Relaxed structures: Pb5SO8

Biaxial strain was applied to Pb5SO8 in the (001) plane. Positive strain is tensile. The atoms and the rest of the lattice relaxed, so that the only stress is the imposed one.

Pb5SO8 (P21/c), relaxed in PBEsol:
{"group": "P2_1/c", "cell": {"a": 7.344, "b": 11.667, "c": 11.563, "beta": 90.37}, "sites": [["O", "4e", 0.1202, 0.2224, 0.9844], ["O", "4e", 0.1314, 0.1726, 0.7049], ["O", "4e", 0.1351, 0.5822, 0.9928], ["O", "4e", 0.2345, 0.5156, 0.6081], ["O", "4e", 0.267, 0.722, 0.622], ["O", "4e", 0.3756, 0.6001, 0.7794], ["O", "4e", 0.3923, 0.1034, 0.4976], ["O", "4e", 0.463, 0.1042, 0.9047], ["Pb", "4e", 0.1174, 0.7434, 0.8891], ["Pb", "4e", 0.1223, 0.0911, 0.389], ["Pb", "4e", 0.1326, 0.0722, 0.8678], ["Pb", "4e", 0.3609, 0.2361, 0.1087], ["Pb", "4e", 0.3725, 0.5565, 0.1192], ["S", "4e", 0.3544, 0.61, 0.6508]]}

Pb5SO8 (P21/c), -2% biaxial strain in the (001) plane, relaxed in PBEsol:
{"group": "P2_1/c", "cell": {"a": 7.198, "b": 11.434, "c": 11.769, "beta": 90.21}, "sites": [["O", "4e", 0.1206, 0.2182, 0.9876], ["O", "4e", 0.1333, 0.1766, 0.7068], ["O", "4e", 0.1355, 0.5834, 0.9899], ["O", "4e", 0.2325, 0.5092, 0.6089], ["O", "4e", 0.2524, 0.7199, 0.6253], ["O", "4e", 0.3741, 0.5968, 0.7772], ["O", "4e", 0.3945, 0.1062, 0.4987], ["O", "4e", 0.4658, 0.1071, 0.9053], ["Pb", "4e", 0.119, 0.7462, 0.8866], ["Pb", "4e", 0.122, 0.0953, 0.3907], ["Pb", "4e", 0.1332, 0.0708, 0.8656], ["Pb", "4e", 0.3656, 0.2302, 0.1093], ["Pb", "4e", 0.3701, 0.5565, 0.1176], ["S", "4e", 0.3494, 0.6079, 0.6514]]}

Pb5SO8 (P21/c), -1% biaxial strain in the (001) plane, relaxed in PBEsol:
{"group": "P2_1/c", "cell": {"a": 7.271, "b": 11.55, "c": 11.663, "beta": 90.31}, "sites": [["O", "4e", 0.1205, 0.2203, 0.9863], ["O", "4e", 0.1322, 0.1749, 0.7062], ["O", "4e", 0.1353, 0.5828, 0.9913], ["O", "4e", 0.2341, 0.5118, 0.6085], ["O", "4e", 0.2594, 0.7204, 0.6233], ["O", "4e", 0.3748, 0.5984, 0.7783], ["O", "4e", 0.3934, 0.1048, 0.4983], ["O", "4e", 0.4642, 0.1055, 0.905], ["Pb", "4e", 0.1183, 0.7449, 0.8877], ["Pb", "4e", 0.1221, 0.0934, 0.3899], ["Pb", "4e", 0.1328, 0.0715, 0.8668], ["Pb", "4e", 0.3633, 0.2331, 0.1092], ["Pb", "4e", 0.3714, 0.5567, 0.1183], ["S", "4e", 0.352, 0.6086, 0.651]]}

Pb5SO8 (P21/c), +1% biaxial strain in the (001) plane, relaxed in PBEsol:
{"group": "P2_1/c", "cell": {"a": 7.418, "b": 11.784, "c": 11.468, "beta": 90.46}, "sites": [["O", "4e", 0.1202, 0.2247, 0.9824], ["O", "4e", 0.1311, 0.1696, 0.7032], ["O", "4e", 0.1349, 0.5816, 0.9945], ["O", "4e", 0.2349, 0.52, 0.6075], ["O", "4e", 0.2739, 0.724, 0.6212], ["O", "4e", 0.3763, 0.602, 0.7806], ["O", "4e", 0.3913, 0.1019, 0.4967], ["O", "4e", 0.4623, 0.1038, 0.9042], ["Pb", "4e", 0.1157, 0.7418, 0.8906], ["Pb", "4e", 0.1225, 0.0885, 0.3879], ["Pb", "4e", 0.1329, 0.0731, 0.8688], ["Pb", "4e", 0.3591, 0.2395, 0.1081], ["Pb", "4e", 0.3736, 0.5561, 0.1202], ["S", "4e", 0.3565, 0.6119, 0.6507]]}

Pb5SO8 (P21/c), +2% biaxial strain in the (001) plane, relaxed in PBEsol:
{"group": "P2_1/c", "cell": {"a": 7.492, "b": 11.9, "c": 11.375, "beta": 90.55}, "sites": [["O", "4e", 0.1203, 0.2272, 0.9802], ["O", "4e", 0.1309, 0.1663, 0.7013], ["O", "4e", 0.1348, 0.5809, 0.9963], ["O", "4e", 0.2354, 0.5249, 0.6069], ["O", "4e", 0.2812, 0.7264, 0.6202], ["O", "4e", 0.3776, 0.6044, 0.7817], ["O", "4e", 0.3904, 0.1003, 0.4957], ["O", "4e", 0.4614, 0.1037, 0.904], ["Pb", "4e", 0.1139, 0.7401, 0.8923], ["Pb", "4e", 0.1227, 0.0859, 0.3869], ["Pb", "4e", 0.1331, 0.0743, 0.87], ["Pb", "4e", 0.3573, 0.243, 0.1075], ["Pb", "4e", 0.3746, 0.5556, 0.1213], ["S", "4e", 0.3589, 0.6142, 0.6505]]}

Pb5SO8 (P21/c), +2% biaxial strain in the (001) plane, other dimensions held, relaxed in PBEsol:
{"group": "P2_1/c", "cell": {"a": 7.492, "b": 11.9, "c": 11.562, "beta": 90.38}, "sites": [["O", "4e", 0.12, 0.2278, 0.9793], ["O", "4e", 0.1293, 0.1697, 0.7007], ["O", "4e", 0.1352, 0.5809, 0.9966], ["O", "4e", 0.2339, 0.5264, 0.6083], ["O", "4e", 0.281, 0.7276, 0.6221], ["O", "4e", 0.3748, 0.6051, 0.7811], ["O", "4e", 0.3905, 0.1005, 0.4959], ["O", "4e", 0.4621, 0.1042, 0.9011], ["Pb", "4e", 0.1151, 0.7403, 0.8944], ["Pb", "4e", 0.1231, 0.0855, 0.3881], ["Pb", "4e", 0.1328, 0.0771, 0.8669], ["Pb", "4e", 0.356, 0.242, 0.1048], ["Pb", "4e", 0.3746, 0.5555, 0.1196], ["S", "4e", 0.3575, 0.6151, 0.652]]}
